Relaxed structures: ZnAl2O4

A uniaxial stress strained ZnAl2O4 along [111]. Positive strain is tensile. The atoms and the rest of the lattice relaxed, so that the only stress is the imposed one.

ZnAl2O4 (Fd-3m), +0.75% uniaxial strain along [111], relaxed in PBEsol (GPAW):
{"group": "R-3m", "cell": {"a": 5.727, "c": 14.156}, "sites": [["Al", "3b", 0, 0, 0.5], ["Al", "9e", 0, 0.5, 0], ["O", "6c", 0, 0, 0.264], ["O", "18h", 0.0365, 0.5182, 0.2545], ["Zn", "6c", 0, 0, 0.1258]]}

ZnAl2O4 (Fd-3m), +1.5% uniaxial strain along [111], relaxed in PBEsol (GPAW):
{"group": "R-3m", "cell": {"a": 5.718, "c": 14.262}, "sites": [["Al", "3a", 0, 0, 0], ["Al", "9d", 0, 0.5, 0.5], ["O", "6c", 0, 0, 0.2356], ["O", "18h", 0.0363, 0.5182, 0.7545], ["Zn", "6c", 0, 0, 0.3734]]}

ZnAl2O4 (Fd-3m), +2.25% uniaxial strain along [111], relaxed in PBEsol (GPAW):
{"group": "R-3m", "cell": {"a": 5.709, "c": 14.367}, "sites": [["Al", "3b", 0, 0, 0.5], ["Al", "9e", 0, 0.5, 0], ["O", "6c", 0, 0, 0.2647], ["O", "18h", 0.0362, 0.5181, 0.2545], ["Zn", "6c", 0, 0, 0.1273]]}

ZnAl2O4 (Fd-3m), +2.25% uniaxial strain along [111], other dimensions held, relaxed in PBEsol (GPAW):
{"group": "R-3m", "cell": {"a": 5.736, "c": 14.367}, "sites": [["Al", "3a", 0, 0, 0], ["Al", "9d", 0, 0.5, 0.5], ["O", "6c", 0, 0, 0.2353], ["O", "18h", 0.0366, 0.5183, 0.7545], ["Zn", "6c", 0, 0, 0.3732]]}
